Relaxed structures: CaPdCuGa

One point defect at a time was put into CaPdCuGa: Pd-on-Ca antisite; Pd vacancy; Ca-on-Pd antisite. The perfect cell has 32 atoms. Its lattice was held, and the atoms relaxed.

A neutral Pd-on-Ca antisite in CaPdCuGa (R3m), 32-atom cell, relaxed in r2SCAN:
{"group": "R3m", "cell": {"a": 8.603, "c": 29.619}, "sites": [["Ca", "3a", 0, 0, 0.504], ["Ca", "9b", 0.1676, 0.3353, 0.3363], ["Ca", "9b", 0.1779, 0.3558, 0.8353], ["Cu", "3a", 0, 0, 0.058], ["Cu", "3a", 0, 0, 0.6013], ["Cu", "9b", 0.004, 0.502, 0.1004], ["Cu", "9b", 0.0104, 0.5052, 0.5993], ["Ga", "3a", 0, 0, 0.2512], ["Ga", "3a", 0, 0, 0.7794], ["Ga", "9b", 0.0044, 0.5022, 0.7437], ["Ga", "9b", 0.1713, 0.3427, 0.5846], ["Pd", "3a", 0, 0, 0.4044], ["Pd", "3a", 0, 0, 0.8767], ["Pd", "3a", 0, 0, 0.97], ["Pd", "9b", 0.0143, 0.5071, 0.4054], ["Pd", "9b", 0.1668, 0.3336, 0.2389]]}

A neutral Pd-on-Ca antisite in CaPdCuGa (R3m), 32-atom cell, relaxed in PBEsol:
{"group": "R3m", "cell": {"a": 8.559, "c": 29.184}, "sites": [["Ca", "3a", 0, 0, 0.4963], ["Ca", "9b", 0.0033, 0.5016, 0.9971], ["Ca", "9b", 0.0254, 0.5127, 0.4983], ["Cu", "3a", 0, 0, 0.3989], ["Cu", "3a", 0, 0, 0.9406], ["Cu", "9b", 0.1689, 0.3378, 0.2321], ["Cu", "9b", 0.1714, 0.3429, 0.7331], ["Ga", "3a", 0, 0, 0.2202], ["Ga", "3a", 0, 0, 0.747], ["Ga", "9b", 0.0113, 0.5056, 0.749], ["Ga", "9b", 0.1693, 0.3386, 0.5901], ["Pd", "3a", 0, 0, 0.0293], ["Pd", "3a", 0, 0, 0.1239], ["Pd", "3a", 0, 0, 0.5963], ["Pd", "9b", 0.0002, 0.5001, 0.095], ["Pd", "9b", 0.1749, 0.3497, 0.929]]}

A neutral Pd vacancy in CaPdCuGa (R3m), 32-atom cell, relaxed in r2SCAN:
{"group": "R3m", "cell": {"a": 8.603, "c": 29.619}, "sites": [["Ca", "3a", 0, 0, 0.5015], ["Ca", "3a", 0, 0, 0.995], ["Ca", "9b", 0.0009, 0.5005, 0.0006], ["Ca", "9b", 0.171, 0.342, 0.8321], ["Cu", "3a", 0, 0, 0.0939], ["Cu", "3a", 0, 0, 0.5986], ["Cu", "9b", 0.0063, 0.5032, 0.5956], ["Cu", "9b", 0.167, 0.3339, 0.431], ["Ga", "3a", 0, 0, 0.245], ["Ga", "3a", 0, 0, 0.7509], ["Ga", "9b", 0.1669, 0.3337, 0.0806], ["Ga", "9b", 0.17, 0.3399, 0.5858], ["Pd", "3a", 0, 0, 0.4031], ["Pd", "9b", 0.0007, 0.5003, 0.4011], ["Pd", "9b", 0.1672, 0.3344, 0.2357]]}

A neutral Pd vacancy in CaPdCuGa (R3m), 32-atom cell, relaxed in PBEsol:
{"group": "R3m", "cell": {"a": 8.559, "c": 29.184}, "sites": [["Ca", "3a", 0, 0, 0.0046], ["Ca", "3a", 0, 0, 0.4987], ["Ca", "9b", 0.008, 0.504, 0.5012], ["Ca", "9b", 0.1675, 0.3351, 0.3329], ["Cu", "3a", 0, 0, 0.4008], ["Cu", "3a", 0, 0, 0.9052], ["Cu", "9b", 0.0007, 0.5004, 0.9018], ["Cu", "9b", 0.1692, 0.3385, 0.7369], ["Ga", "3a", 0, 0, 0.2503], ["Ga", "3a", 0, 0, 0.7549], ["Ga", "9b", 0.0003, 0.5001, 0.2525], ["Ga", "9b", 0.0075, 0.5038, 0.7476], ["Pd", "3a", 0, 0, 0.5977], ["Pd", "9b", 0.0017, 0.5008, 0.0983], ["Pd", "9b", 0.1669, 0.3338, 0.933]]}

A neutral Ca-on-Pd antisite in CaPdCuGa (R3m), 32-atom cell, relaxed in r2SCAN:
{"group": "R3m", "cell": {"a": 8.603, "c": 29.619}, "sites": [["Ca", "3a", 0, 0, 0.5043], ["Ca", "3a", 0, 0, 0.8757], ["Ca", "3a", 0, 0, 0.9957], ["Ca", "9b", 0.0025, 0.5012, 0.0021], ["Ca", "9b", 0.1925, 0.3851, 0.8272], ["Cu", "3a", 0, 0, 0.0912], ["Cu", "3a", 0, 0, 0.6027], ["Cu", "9b", 0.0065, 0.5033, 0.5938], ["Cu", "9b", 0.1675, 0.3351, 0.4341], ["Ga", "3a", 0, 0, 0.2482], ["Ga", "3a", 0, 0, 0.7635], ["Ga", "9b", 0.0002, 0.5001, 0.7452], ["Ga", "9b", 0.0073, 0.5037, 0.2593], ["Pd", "3a", 0, 0, 0.4058], ["Pd", "9b", 0.0004, 0.5002, 0.9028], ["Pd", "9b", 0.007, 0.5035, 0.3984]]}

A neutral Ca-on-Pd antisite in CaPdCuGa (R3m), 32-atom cell, relaxed in PBEsol:
{"group": "R3m", "cell": {"a": 8.559, "c": 29.184}, "sites": [["Ca", "3a", 0, 0, 0.0045], ["Ca", "3a", 0, 0, 0.1254], ["Ca", "3a", 0, 0, 0.4958], ["Ca", "9b", 0.0532, 0.5266, 0.5057], ["Ca", "9b", 0.1685, 0.3371, 0.3313], ["Cu", "3a", 0, 0, 0.3969], ["Cu", "3a", 0, 0, 0.9087], ["Cu", "9b", 0.0021, 0.501, 0.8985], ["Cu", "9b", 0.1701, 0.3402, 0.7387], ["Ga", "3a", 0, 0, 0.2395], ["Ga", "3a", 0, 0, 0.7508], ["Ga", "9b", 0.1667, 0.3334, 0.5879], ["Ga", "9b", 0.17, 0.34, 0.074], ["Pd", "3a", 0, 0, 0.5947], ["Pd", "9b", 0.1667, 0.3335, 0.431], ["Pd", "9b", 0.1698, 0.3396, 0.9355]]}
